Relaxed structures: In3Te4

In In3Te4, one Te atom in 16 (3-fold site) was replaced by P or Se. All runs used one cell of 28 atoms, in which the atoms and the lattice relaxed.

P substituting for Te (3-fold site) in In3Te4 (R-3m), 1 in 16, relaxed in r2SCAN+D3(BJ):
{"group": "R3m", "cell": {"a": 8.521, "c": 40.829}, "sites": [["In", "3a", 0, 0, 0.0009], ["In", "3a", 0, 0, 0.4285], ["In", "3a", 0, 0, 0.5754], ["In", "9b", 0.0021, 0.5011, 0.4261], ["In", "9b", 0.0052, 0.5026, 0.9993], ["In", "9b", 0.0263, 0.5131, 0.5688], ["P", "3a", 0, 0, 0.8743], ["Te", "3a", 0, 0, 0.1282], ["Te", "3a", 0, 0, 0.2906], ["Te", "3a", 0, 0, 0.7096], ["Te", "9b", 0, 0.5, 0.2915], ["Te", "9b", 0.1674, 0.3348, 0.0434], ["Te", "9b", 0.168, 0.3359, 0.2054], ["Te", "9b", 0.1685, 0.337, 0.4628]]}

P substituting for Te (3-fold site) in In3Te4 (R-3m), 1 in 16, relaxed in rVV10:
{"group": "R3m", "cell": {"a": 8.76, "c": 40.136}, "sites": [["In", "3a", 0, 0, 0.0013], ["In", "3a", 0, 0, 0.4321], ["In", "3a", 0, 0, 0.5724], ["In", "9b", 0.0024, 0.5012, 0.4286], ["In", "9b", 0.0067, 0.5033, 0.999], ["In", "9b", 0.0291, 0.5145, 0.5665], ["P", "3a", 0, 0, 0.8694], ["Te", "3a", 0, 0, 0.1322], ["Te", "3a", 0, 0, 0.2885], ["Te", "3a", 0, 0, 0.7107], ["Te", "9b", 0.1669, 0.3338, 0.2015], ["Te", "9b", 0.1672, 0.3344, 0.6232], ["Te", "9b", 0.1682, 0.3363, 0.0451], ["Te", "9b", 0.1698, 0.3397, 0.4674]]}

Se substituting for Te (3-fold site) in In3Te4 (R-3m), 1 in 16, relaxed in r2SCAN+D3(BJ):
{"group": "R3m", "cell": {"a": 8.532, "c": 40.728}, "sites": [["In", "3a", 0, 0, 0.0004], ["In", "3a", 0, 0, 0.4273], ["In", "3a", 0, 0, 0.5744], ["In", "9b", 0.0006, 0.5003, 0.4258], ["In", "9b", 0.003, 0.5015, 0.9996], ["In", "9b", 0.0094, 0.5047, 0.573], ["Se", "3a", 0, 0, 0.8758], ["Te", "3a", 0, 0, 0.1282], ["Te", "3a", 0, 0, 0.29], ["Te", "3a", 0, 0, 0.7087], ["Te", "9b", 0.1672, 0.3344, 0.2048], ["Te", "9b", 0.1672, 0.3344, 0.0429], ["Te", "9b", 0.1673, 0.3346, 0.6236], ["Te", "9b", 0.1682, 0.3363, 0.4621]]}

Se substituting for Te (3-fold site) in In3Te4 (R-3m), 1 in 16, relaxed in rVV10:
{"group": "R3m", "cell": {"a": 8.757, "c": 40.43}, "sites": [["In", "3a", 0, 0, 0.0008], ["In", "3a", 0, 0, 0.4303], ["In", "3a", 0, 0, 0.5723], ["In", "9b", 0.0006, 0.5003, 0.428], ["In", "9b", 0.0037, 0.5019, 0.9995], ["In", "9b", 0.0108, 0.5054, 0.5704], ["Se", "3a", 0, 0, 0.8716], ["Te", "3a", 0, 0, 0.1317], ["Te", "3a", 0, 0, 0.2886], ["Te", "3a", 0, 0, 0.7096], ["Te", "9b", 0.1674, 0.3349, 0.2013], ["Te", "9b", 0.1677, 0.3354, 0.6224], ["Te", "9b", 0.1678, 0.3357, 0.0443], ["Te", "9b", 0.1689, 0.3377, 0.4658]]}
